Relaxed structures: Zr5VRu4

Films of Zr5VRu4 with (110) faces were cut to different thicknesses. Each has the bulk's composition, and bare surfaces. The in-plane lattice was held at the bulk's, and all atoms relaxed.

Zr5VRu4 (P4/mmm), not the ground state, relaxed in PBEsol (doubtful):
{"group": "P4/mmm", "cell": {"a": 3.225, "c": 16.349}, "sites": [["Ru", "2h", 0.5, 0.5, 0.0991], ["Ru", "2h", 0.5, 0.5, 0.2963], ["V", "1d", 0.5, 0.5, 0.5], ["Zr", "1a", 0, 0, 0], ["Zr", "2g", 0, 0, 0.1988], ["Zr", "2g", 0, 0, 0.3965]]}

The (110) surface of Zr5VRu4 (P4/mmm), 4.6 Å film, not the ground state, relaxed in PBEsol (doubtful):
20
Lattice="16.349 0 0 0 4.5604 0 0 0 15.2802" pbc="T T F"
Zr 0 2.28 6.493
Zr 3.165 2.28 6.481
Zr 6.313 2.28 6.458
Zr 10.036 2.28 6.458
Zr 13.184 2.28 6.481
Ru 1.604 0 6.697
Ru 4.818 0 6.71
Ru 11.531 0 6.71
Ru 14.745 0 6.697
V 8.175 0 7.002
V 8.175 2.28 8.278
Ru 1.604 2.28 8.583
Ru 4.818 2.28 8.57
Ru 11.531 2.28 8.57
Ru 14.745 2.28 8.583
Zr 0 0 8.787
Zr 3.165 0 8.799
Zr 6.313 0 8.823
Zr 10.036 0 8.823
Zr 13.184 0 8.799

The (110) surface of Zr5VRu4 (P4/mmm), 4.6 Å film, not the ground state, relaxed in r2SCAN (doubtful):
20
Lattice="16.5473 0 0 0 4.5967 0 0 0 15.2802" pbc="T T F"
Zr 0 2.298 6.487
Zr 3.188 2.298 6.477
Zr 6.355 2.298 6.464
Zr 10.192 2.298 6.464
Zr 13.36 2.298 6.477
Ru 1.616 0 6.686
Ru 4.853 0 6.694
Ru 11.694 0 6.694
Ru 14.932 0 6.686
V 8.274 0 7.018
V 8.274 2.298 8.262
Ru 1.616 2.298 8.594
Ru 4.853 2.298 8.586
Ru 11.694 2.298 8.586
Ru 14.932 2.298 8.594
Zr 0 0 8.793
Zr 3.188 0 8.803
Zr 6.355 0 8.817
Zr 10.192 0 8.817
Zr 13.36 0 8.803

The (110) surface of Zr5VRu4 (P4/mmm), 6.8 Å film, spin-polarized, relaxed in PBEsol (doubtful):
30
Lattice="16.349 0 0 0 4.5604 0 0 0 17.5604" pbc="T T F"
Zr 0 2.28 6.458
Zr 3.194 2.28 6.457
Zr 6.352 2.28 6.459
Zr 9.997 2.28 6.459
Zr 13.155 2.28 6.457
Ru 1.615 0 6.647
Ru 4.867 0 6.65
Ru 11.482 0 6.65
Ru 14.734 0 6.647
V 8.175 0 6.715
Zr 0 0 8.78
Zr 3.203 0 8.78
Zr 6.42 0 8.78
Zr 9.929 0 8.78
Zr 13.146 0 8.78
Ru 1.612 2.28 8.78
Ru 4.841 2.28 8.78
V 8.175 2.28 8.78
Ru 11.508 2.28 8.78
Ru 14.737 2.28 8.78
V 8.175 0 10.846
Ru 1.615 0 10.914
Ru 4.867 0 10.911
Ru 11.482 0 10.911
Ru 14.734 0 10.914
Zr 0 2.28 11.102
Zr 3.194 2.28 11.103
Zr 6.352 2.28 11.101
Zr 9.997 2.28 11.101
Zr 13.155 2.28 11.103

The (110) surface of Zr5VRu4 (P4/mmm), 6.8 Å film, spin-polarized, relaxed in r2SCAN (doubtful):
30
Lattice="16.5473 0 0 0 4.5967 0 0 0 17.5604" pbc="T T F"
Zr 0 2.298 6.448
Zr 3.228 2.298 6.448
Zr 13.32 2.298 6.448
V 8.274 0 6.456
Zr 6.43 2.298 6.47
Zr 10.117 2.298 6.47
Ru 1.637 0 6.637
Ru 4.926 0 6.634
Ru 11.621 0 6.634
Ru 14.91 0 6.637
Zr 0 0 8.78
Zr 3.256 0 8.78
Zr 6.533 0 8.78
Zr 10.015 0 8.78
Zr 13.292 0 8.78
Ru 1.637 2.298 8.78
Ru 4.912 2.298 8.78
V 8.274 2.298 8.78
Ru 11.635 2.298 8.78
Ru 14.91 2.298 8.78
Ru 1.637 0 10.923
Ru 4.926 0 10.926
Ru 11.621 0 10.926
Ru 14.91 0 10.923
V 8.274 0 11.104
Zr 0 2.298 11.112
Zr 3.228 2.298 11.113
Zr 6.43 2.298 11.09
Zr 10.117 2.298 11.09
Zr 13.32 2.298 11.113

The (110) surface of Zr5VRu4 (P4/mmm), 9.1 Å film, spin-polarized, relaxed in PBEsol (doubtful):
40
Lattice="16.349 0 0 0 4.5604 0 0 0 19.8406" pbc="T T F"
Zr 0 2.28 6.449
Zr 3.174 2.28 6.436
Zr 6.306 2.28 6.434
Zr 10.043 2.28 6.434
Zr 13.175 2.28 6.436
Ru 1.614 0 6.672
Ru 4.84 0 6.68
Ru 11.509 0 6.68
Ru 14.735 0 6.672
V 8.175 0 6.812
V 8.175 2.28 8.411
Ru 4.864 2.28 8.745
Ru 11.485 2.28 8.745
Zr 0 0 8.764
Zr 3.22 0 8.764
Zr 6.461 0 8.802
Zr 9.888 0 8.802
Zr 13.129 0 8.764
Ru 1.621 2.28 8.755
Ru 14.728 2.28 8.755
Zr 6.461 2.28 11.039
Zr 9.888 2.28 11.039
Ru 1.621 0 11.085
Ru 4.864 0 11.096
Ru 11.485 0 11.096
Ru 14.728 0 11.085
Zr 0 2.28 11.077
Zr 3.22 2.28 11.076
Zr 13.129 2.28 11.076
V 8.175 0 11.43
V 8.175 2.28 13.029
Ru 1.614 2.28 13.168
Ru 4.84 2.28 13.16
Ru 11.509 2.28 13.16
Ru 14.735 2.28 13.168
Zr 0 0 13.392
Zr 3.174 0 13.404
Zr 6.306 0 13.406
Zr 10.043 0 13.406
Zr 13.175 0 13.404
